Zn4SSeTe2 (C2/m)

Zn4SSeTe2 was modelled from Pb4SSeTe2 (C2/m; itself made from Pb2STe by substitution) by replacing Pb by Zn.

How was it computed?
r2SCAN: meta-GGA DFT (VASP), gave the structure
PBEsol: plane-wave DFT (VASP), relaxed for itself
SevenNet-0: machine-learned potential, relaxed for itself

Computing times, on virtual CPUs of a shared Intel Xeon server
Method | k-points | One run
r2SCAN (VASP) | 11×11×6 | 8.2 min on 16 CPUs
PBEsol (VASP) | 11×11×6 | 2.6 min on 8 CPUs
SevenNet-0 | n/a | under 1 s on 1 CPU
One run is the wall time to compute the 8-atom cell from scratch, at fixed geometry with those k-points, plus any analysis of its bands, orbitals and charges, which differs between methods.

A machine-learned potential finds that this structure, once disturbed, distorts and gains at least 103 meV per atom. The formation energy's elemental references include the S8 molecule. The density of states is a broadened average over interpolated bands, and can be 20% or more from the value at the Fermi level itself.

What does the calculation predict?
Property | r2SCAN | PBEsol | SevenNet-0
Formation energy (eV/atom) | −0.366 | −0.285 | −0.308
Volume per atom (Å³) | 20.51 | 19.86 | 21.06
Bulk modulus (GPa) | n/a | n/a | 71
Density of states at E_F (states/eV per atom) | 0.24 | 0.27 | n/a

It has no band gap in r2SCAN.

What is known of its stability?
At 0 K, SevenNet-0 finds it unstable, with imaginary vibration at the zone centre (down to 115i cm⁻¹).

Where are the atoms?
Monoclinic, C2/m (No. 12), with a = 13.050 Å, b = 3.841 Å, c = 6.644 Å, β = 99.9°
S 2d (0, 1/2, 1/2)
Se 2a (0, 0, 0)
Te 4i (0.2472, 0, 0.747)
Zn 4i (0.1107, 0, 0.380), 4i (0.3867, 0, 0.142)